Relaxed structures: CaMgC2O6

A uniaxial stress strained CaMgC2O6 along [11-20]. Positive strain is tensile. The atoms and the rest of the lattice relaxed, so that the only stress is the imposed one.

CaMgC2O6 (R-3), relaxed in rev-vdW-DF2 (CP2K):
{"group": "R-3", "cell": {"a": 4.859, "c": 16.017}, "sites": [["C", "6c", 0, 0, 0.2432], ["Ca", "3a", 0, 0, 0], ["Mg", "3b", 0, 0, 0.5], ["O", "18f", 0.0314, 0.2826, 0.2445]]}

CaMgC2O6 (R-3), -0.8% uniaxial strain along [11-20], relaxed in r2SCAN (our DFT code):
{"group": "P-1", "cell": {"a": 4.772, "b": 4.81, "c": 5.998, "alpha": 66.38, "beta": 89.82, "gamma": 60.27}, "sites": [["C", "2i", 0.2414, 0.515, 0.7279], ["Ca", "1a", 0, 0, 0], ["Mg", "1f", 0.5, 0, 0.5], ["O", "2i", 0.0422, 0.4529, 0.2692], ["O", "2i", 0.2774, 0.7611, 0.7308], ["O", "2i", 0.4913, 0.2306, 0.7317]]}

CaMgC2O6 (R-3), -0.8% uniaxial strain along [11-20], relaxed in PBEsol (our DFT code):
{"group": "P-1", "cell": {"a": 4.774, "b": 4.812, "c": 5.986, "alpha": 66.33, "beta": 89.83, "gamma": 60.26}, "sites": [["C", "2i", 0.2417, 0.5145, 0.7286], ["Ca", "1a", 0, 0, 0], ["Mg", "1f", 0.5, 0, 0.5], ["O", "2i", 0.0416, 0.4559, 0.2685], ["O", "2i", 0.2751, 0.7629, 0.7315], ["O", "2i", 0.4938, 0.2304, 0.7323]]}

CaMgC2O6 (R-3), -0.8% uniaxial strain along [11-20], relaxed in rev-vdW-DF2 (CP2K):
{"group": "P-1", "cell": {"a": 4.82, "b": 4.853, "c": 6.039, "alpha": 66.37, "beta": 90.0, "gamma": 60.29}, "sites": [["C", "2i", 0.2439, 0.5148, 0.7296], ["Ca", "1a", 0, 0, 0], ["Mg", "1f", 0.5, 0, 0.5], ["O", "2i", 0.0391, 0.4568, 0.2667], ["O", "2i", 0.2773, 0.7634, 0.7339], ["O", "2i", 0.4967, 0.2308, 0.7327]]}

CaMgC2O6 (R-3), +0.8% uniaxial strain along [11-20], relaxed in r2SCAN (our DFT code):
{"group": "P-1", "cell": {"a": 4.811, "b": 4.811, "c": 5.974, "alpha": 113.54, "beta": 90.38, "gamma": 119.48}, "sites": [["C", "2i", 0.2419, 0.4843, 0.7281], ["Ca", "1a", 0, 0, 0], ["Mg", "1f", 0.5, 0, 0.5], ["O", "2i", 0.0392, 0.5472, 0.2684], ["O", "2i", 0.2783, 0.2382, 0.7308], ["O", "2i", 0.4891, 0.7674, 0.7316]]}

CaMgC2O6 (R-3), +0.8% uniaxial strain along [11-20], relaxed in PBEsol (our DFT code):
{"group": "P-1", "cell": {"a": 4.813, "b": 4.813, "c": 5.961, "alpha": 113.61, "beta": 90.38, "gamma": 119.48}, "sites": [["C", "2i", 0.2421, 0.4849, 0.7289], ["Ca", "1a", 0, 0, 0], ["Mg", "1f", 0.5, 0, 0.5], ["O", "2i", 0.0387, 0.5442, 0.2678], ["O", "2i", 0.276, 0.2365, 0.7315], ["O", "2i", 0.4916, 0.7676, 0.7323]]}

CaMgC2O6 (R-3), +0.8% uniaxial strain along [11-20], relaxed in rev-vdW-DF2 (CP2K):
{"group": "P-1", "cell": {"a": 4.856, "b": 4.861, "c": 6.011, "alpha": 113.64, "beta": 90.36, "gamma": 119.46}, "sites": [["C", "2i", 0.2411, 0.4851, 0.7298], ["Ca", "1a", 0, 0, 0], ["Mg", "1f", 0.5, 0, 0.5], ["O", "2i", 0.0399, 0.5429, 0.2659], ["O", "2i", 0.2742, 0.2359, 0.7326], ["O", "2i", 0.4916, 0.7684, 0.734]]}

CaMgC2O6 (R-3), +1.6% uniaxial strain along [11-20], relaxed in r2SCAN (our DFT code):
{"group": "P-1", "cell": {"a": 4.811, "b": 4.812, "c": 5.955, "alpha": 113.43, "beta": 90.75, "gamma": 118.96}, "sites": [["C", "2i", 0.2412, 0.4835, 0.7283], ["Ca", "1a", 0, 0, 0], ["Mg", "1f", 0.5, 0, 0.5], ["O", "2i", 0.0393, 0.5473, 0.2681], ["O", "2i", 0.2785, 0.2374, 0.7304], ["O", "2i", 0.4864, 0.7648, 0.732]]}

CaMgC2O6 (R-3), +1.6% uniaxial strain along [11-20], relaxed in PBEsol (our DFT code):
{"group": "P-1", "cell": {"a": 4.813, "b": 4.814, "c": 5.942, "alpha": 113.52, "beta": 90.76, "gamma": 118.96}, "sites": [["C", "2i", 0.2415, 0.484, 0.729], ["Ca", "1a", 0, 0, 0], ["Mg", "1f", 0.5, 0, 0.5], ["O", "2i", 0.0388, 0.5442, 0.2674], ["O", "2i", 0.2762, 0.2357, 0.7311], ["O", "2i", 0.4889, 0.765, 0.7327]]}

CaMgC2O6 (R-3), +1.6% uniaxial strain along [11-20], relaxed in rev-vdW-DF2 (CP2K):
{"group": "P-1", "cell": {"a": 4.857, "b": 4.863, "c": 5.992, "alpha": 113.56, "beta": 90.7, "gamma": 118.95}, "sites": [["C", "2i", 0.2401, 0.4843, 0.73], ["Ca", "1a", 0, 0, 0], ["Mg", "1f", 0.5, 0, 0.5], ["O", "2i", 0.0404, 0.5429, 0.2657], ["O", "2i", 0.2738, 0.235, 0.7321], ["O", "2i", 0.4888, 0.7659, 0.7345]]}

CaMgC2O6 (R-3), +1.6% uniaxial strain along [11-20], other dimensions held, relaxed in r2SCAN (our DFT code):
{"group": "P-1", "cell": {"a": 4.83, "b": 4.83, "c": 5.994, "alpha": 66.44, "beta": 66.44, "gamma": 60.79}, "sites": [["C", "2i", 0.2418, 0.2436, 0.272], ["Ca", "1a", 0, 0, 0], ["Mg", "1h", 0.5, 0.5, 0.5], ["O", "2i", 0.0383, 0.7219, 0.7311], ["O", "2i", 0.2788, 0.4915, 0.269], ["O", "2i", 0.4871, 0.9657, 0.2686]]}

CaMgC2O6 (R-3), +1.6% uniaxial strain along [11-20], other dimensions held, relaxed in PBEsol (our DFT code):
{"group": "P-1", "cell": {"a": 4.832, "b": 4.832, "c": 5.981, "alpha": 66.38, "beta": 66.38, "gamma": 60.79}, "sites": [["C", "2i", 0.2421, 0.2438, 0.2712], ["Ca", "1a", 0, 0, 0], ["Mg", "1h", 0.5, 0.5, 0.5], ["O", "2i", 0.0377, 0.7243, 0.7318], ["O", "2i", 0.2764, 0.494, 0.2683], ["O", "2i", 0.4896, 0.9662, 0.2679]]}
